Relaxed structures: PdCd2Zn

In PdCd2Zn, every Cd atom was replaced by Mg, In, Hg or Pb. Each began in the structure of PdCd2Zn, and the atoms and the lattice relaxed within its symmetry.

PdCd2Zn (Pmm2), relaxed in PBEsol (Quantum ESPRESSO):
{"group": "Pmm2", "cell": {"a": 3.007, "b": 4.53, "c": 4.917}, "sites": [["Cd", "1a", 0, 0, 0.3245], ["Cd", "1b", 0, 0.5, 0.6797], ["Pd", "1c", 0.5, 0, 0.8408], ["Zn", "1d", 0.5, 0.5, 0.1549]]}

PdIn2Zn (Pmm2), held on the lattice of PdCd2Zn, relaxed in PBEsol (Quantum ESPRESSO):
{"group": "Pmm2", "cell": {"a": 3.01, "b": 4.53, "c": 4.913}, "sites": [["In", "1a", 0, 0, 0.3137], ["In", "1b", 0, 0.5, 0.685], ["Pd", "1c", 0.5, 0, 0.8399], ["Zn", "1d", 0.5, 0.5, 0.1614]]}
